Relaxed structures: Cu4ClI3

In Cu4ClI3 at 0.5 GPa, every Cu atom was replaced by Li or Ag. Each began in the structure of Cu4ClI3, and the atoms and the lattice relaxed at 0.5 GPa within its symmetry.

Cu4ClI3 (Cm), at 0.5 GPa, relaxed in PBEsol (GPAW):
{"group": "Cm", "cell": {"a": 15.162, "b": 4.114, "c": 7.046, "beta": 117.35}, "sites": [["Cl", "2a", 0.2495, 0.5, 0.416], ["Cu", "2a", 0.1865, 0.5, 0.0435], ["Cu", "2a", 0.2003, 0, 0.5155], ["Cu", "2a", 0.4218, 0.5, 0.582], ["Cu", "2a", 0.4379, 0, 0.1088], ["I", "2a", 0.0087, 0, 0.3412], ["I", "2a", 0.2496, 0, 0.921], ["I", "2a", 0.4956, 0, 0.822]]}

Cu4ClI3 (Cm), at 0.5 GPa, relaxed in LDA (SIESTA):
{"group": "Cm", "cell": {"a": 14.985, "b": 4.086, "c": 6.962, "beta": 117.1}, "sites": [["Cl", "2a", 0.2486, 0.5, 0.4169], ["Cu", "2a", 0.1862, 0.5, 0.0474], ["Cu", "2a", 0.2031, 0, 0.5153], ["Cu", "2a", 0.4194, 0.5, 0.5778], ["Cu", "2a", 0.4383, 0, 0.1098], ["I", "2a", 0.0101, 0, 0.3413], ["I", "2a", 0.2495, 0, 0.9227], ["I", "2a", 0.4949, 0, 0.8188]]}

Cu4ClI3 (Cm), at 0.5 GPa, relaxed in PBE (CP2K):
{"group": "Cm", "cell": {"a": 15.518, "b": 4.209, "c": 7.22, "beta": 117.46}, "sites": [["Cl", "2a", 0.2499, 0.5, 0.4162], ["Cu", "2a", 0.1878, 0.5, 0.0448], ["Cu", "2a", 0.1984, 0, 0.5151], ["Cu", "2a", 0.4221, 0.5, 0.5833], ["Cu", "2a", 0.4381, 0, 0.1072], ["I", "2a", 0.0075, 0, 0.3398], ["I", "2a", 0.2499, 0, 0.9207], ["I", "2a", 0.4964, 0, 0.8229]]}

Li4ClI3 (Cm), at 0.5 GPa, relaxed in PBEsol (GPAW):
{"group": "Cm", "cell": {"a": 15.731, "b": 4.355, "c": 7.426, "beta": 118.0}, "sites": [["Cl", "2a", 0.2486, 0.5, 0.419], ["I", "2a", 0.0139, 0, 0.3388], ["I", "2a", 0.245, 0, 0.929], ["I", "2a", 0.4875, 0, 0.8074], ["Li", "2a", 0.1846, 0.5, 0.0584], ["Li", "2a", 0.2142, 0, 0.5256], ["Li", "2a", 0.4183, 0.5, 0.5643], ["Li", "2a", 0.438, 0, 0.1076]]}

Li4ClI3 (Cm), at 0.5 GPa, relaxed in PBE (CP2K):
{"group": "Cm", "cell": {"a": 16.007, "b": 4.412, "c": 7.554, "beta": 118.06}, "sites": [["Cl", "2a", 0.2505, 0, 0.5826], ["I", "2a", 0.0106, 0.5, 0.1881], ["I", "2a", 0.2539, 0.5, 0.0728], ["I", "2a", 0.4892, 0.5, 0.6623], ["Li", "2a", 0.0622, 0.5, 0.8938], ["Li", "2a", 0.0813, 0, 0.4301], ["Li", "2a", 0.2898, 0.5, 0.4792], ["Li", "2a", 0.3125, 0, 0.941]]}

Ag4ClI3 (Cm), at 0.5 GPa, relaxed in PBEsol (GPAW):
{"group": "Cm", "cell": {"a": 16.326, "b": 4.501, "c": 7.64, "beta": 117.45}, "sites": [["Ag", "2a", 0.0623, 0.5, 0.8839], ["Ag", "2a", 0.0741, 0, 0.4222], ["Ag", "2a", 0.2925, 0.5, 0.4719], ["Ag", "2a", 0.3196, 0, 0.9677], ["Cl", "2a", 0.2518, 0, 0.5865], ["I", "2a", 0.0106, 0.5, 0.1841], ["I", "2a", 0.2526, 0.5, 0.0753], ["I", "2a", 0.4867, 0.5, 0.6583]]}

Ag4ClI3 (Cm), at 0.5 GPa, relaxed in PBE (CP2K):
{"group": "Cm", "cell": {"a": 16.884, "b": 4.614, "c": 7.902, "beta": 117.67}, "sites": [["Ag", "2a", 0.0617, 0.5, 0.8893], ["Ag", "2a", 0.0749, 0, 0.4163], ["Ag", "2a", 0.2984, 0.5, 0.4793], ["Ag", "2a", 0.3147, 0, 0.9628], ["Cl", "2a", 0.2516, 0, 0.5853], ["I", "2a", 0.0061, 0.5, 0.1789], ["I", "2a", 0.2517, 0.5, 0.0796], ["I", "2a", 0.491, 0.5, 0.6586]]}
